Relaxed structures: W2Mo2Se5Te3

Shear strain was applied to W2Mo2Se5Te3 between [11-20] and [1-100]. The strain is the decrease of the right angle between them, in hundredths of a radian. Only the atoms relaxed in the strained cells.

W2Mo2Se5Te3 (P3m1), +1.2% shear strain between [11-20] and [1-100], relaxed in PBE+D3(BJ) (VASP):
12
Lattice="1.6967 2.9186 0 1.6618 -2.8984 0 0 0 -26.2622" pbc="T T T"
Te 3.352 0.02 -24.792
W 1.673 -0.959 -22.895
Se 3.352 0.02 -21.25
Se 1.68 -0.96 -18.259
Mo 0.001 0 -16.626
Te 1.68 -0.96 -14.741
Te 3.352 0.02 -11.493
Mo 1.673 -0.959 -9.606
Se 3.352 0.02 -7.975
Se 1.679 -0.96 -4.97
W 0.001 0 -3.311
Se 1.679 -0.96 -1.654

W2Mo2Se5Te3 (P3m1), +2.4% shear strain between [11-20] and [1-100], relaxed in PBE+D3(BJ) (VASP):
12
Lattice="1.7141 2.9287 0 1.6443 -2.8884 0 0 0 -26.2622" pbc="T T T"
Te 3.346 0.04 -24.792
W 1.666 -0.95 -22.895
Se 3.345 0.04 -21.251
Se 1.681 -0.95 -18.26
Mo 0.003 0 -16.627
Te 1.681 -0.95 -14.742
Te 3.346 0.041 -11.492
Mo 1.665 -0.949 -9.605
Se 3.345 0.041 -7.974
Se 1.68 -0.949 -4.97
W 0.003 0 -3.311
Se 1.68 -0.949 -1.654

W2Mo2Se5Te3 (P3m1), +3.6% shear strain between [11-20] and [1-100], relaxed in PBE+D3(BJ) (VASP):
12
Lattice="1.7316 2.9387 0 1.6269 -2.8783 0 0 0 -26.2622" pbc="T T T"
Te 3.339 0.062 -24.791
W 1.659 -0.938 -22.895
Se 3.338 0.062 -21.251
Se 1.679 -0.94 -18.26
Mo 0.001 0 -16.626
Te 1.679 -0.94 -14.742
Te 3.34 0.061 -11.492
Mo 1.659 -0.939 -9.605
Se 3.339 0.061 -7.974
Se 1.682 -0.941 -4.97
W 0.006 -0.001 -3.312
Se 1.682 -0.941 -1.654
